Relaxed structures: NiCoS2

A uniaxial stress strained NiCoS2 along [100]. Positive strain is tensile. The atoms and the rest of the lattice relaxed, so that the only stress is the imposed one.

NiCoS2 (P-4m2), spin-polarized, relaxed in rVV10:
{"group": "P-4m2", "cell": {"a": 3.689, "c": 4.898}, "sites": [["Co", "1a", 0, 0, 0], ["Ni", "1b", 0.5, 0.5, 0], ["S", "2g", 0, 0.5, 0.7433]]}

NiCoS2 (P-4m2), +0.5% uniaxial strain along [100], spin-polarized, relaxed in rVV10:
{"group": "Pmm2", "cell": {"a": 3.683, "b": 3.707, "c": 4.887}, "sites": [["Co", "1a", 0, 0, 0.0014], ["Ni", "1d", 0.5, 0.5, 0.9986], ["S", "1b", 0, 0.5, 0.2564], ["S", "1c", 0.5, 0, 0.7436]]}

NiCoS2 (P-4m2), +0.5% uniaxial strain along [100], spin-polarized, relaxed in r2SCAN+rVV10:
{"group": "Pmm2", "cell": {"a": 3.619, "b": 3.643, "c": 4.924}, "sites": [["Co", "1a", 0, 0, 0.0013], ["Ni", "1d", 0.5, 0.5, 0.9987], ["S", "1b", 0, 0.5, 0.2558], ["S", "1c", 0.5, 0, 0.7442]]}

NiCoS2 (P-4m2), +1% uniaxial strain along [100], spin-polarized, relaxed in rVV10:
{"group": "Pmm2", "cell": {"a": 3.677, "b": 3.726, "c": 4.878}, "sites": [["Co", "1c", 0.5, 0, 0.003], ["Ni", "1b", 0, 0.5, 0.997], ["S", "1a", 0, 0, 0.7439], ["S", "1d", 0.5, 0.5, 0.2561]]}

NiCoS2 (P-4m2), +1% uniaxial strain along [100], spin-polarized, relaxed in r2SCAN+rVV10:
{"group": "Pmm2", "cell": {"a": 3.614, "b": 3.661, "c": 4.915}, "sites": [["Co", "1c", 0.5, 0, 0.0026], ["Ni", "1b", 0, 0.5, 0.9975], ["S", "1a", 0, 0, 0.7444], ["S", "1d", 0.5, 0.5, 0.2556]]}

NiCoS2 (P-4m2), +1.5% uniaxial strain along [100], spin-polarized, relaxed in rVV10:
{"group": "Pmm2", "cell": {"a": 3.672, "b": 3.744, "c": 4.868}, "sites": [["Co", "1c", 0.5, 0, 0.0045], ["Ni", "1b", 0, 0.5, 0.9955], ["S", "1a", 0, 0, 0.7443], ["S", "1d", 0.5, 0.5, 0.2557]]}

NiCoS2 (P-4m2), +1.5% uniaxial strain along [100], spin-polarized, relaxed in r2SCAN+rVV10:
{"group": "Pmm2", "cell": {"a": 3.609, "b": 3.679, "c": 4.906}, "sites": [["Co", "1a", 0, 0, 0.0038], ["Ni", "1d", 0.5, 0.5, 0.9962], ["S", "1b", 0, 0.5, 0.2554], ["S", "1c", 0.5, 0, 0.7446]]}

NiCoS2 (P-4m2), +1.5% uniaxial strain along [100], other dimensions held, spin-polarized, relaxed in rVV10:
{"group": "Pmm2", "cell": {"a": 3.689, "b": 3.744, "c": 4.897}, "sites": [["Co", "1a", 0, 0, 0.0034], ["Ni", "1d", 0.5, 0.5, 0.9965], ["S", "1b", 0, 0.5, 0.2537], ["S", "1c", 0.5, 0, 0.7463]]}

NiCoS2 (P-4m2), +1.5% uniaxial strain along [100], other dimensions held, spin-polarized, relaxed in r2SCAN+rVV10:
{"group": "Pmm2", "cell": {"a": 3.625, "b": 3.679, "c": 4.933}, "sites": [["Co", "1c", 0.5, 0, 0.0029], ["Ni", "1b", 0, 0.5, 0.9971], ["S", "1a", 0, 0, 0.7464], ["S", "1d", 0.5, 0.5, 0.2535]]}
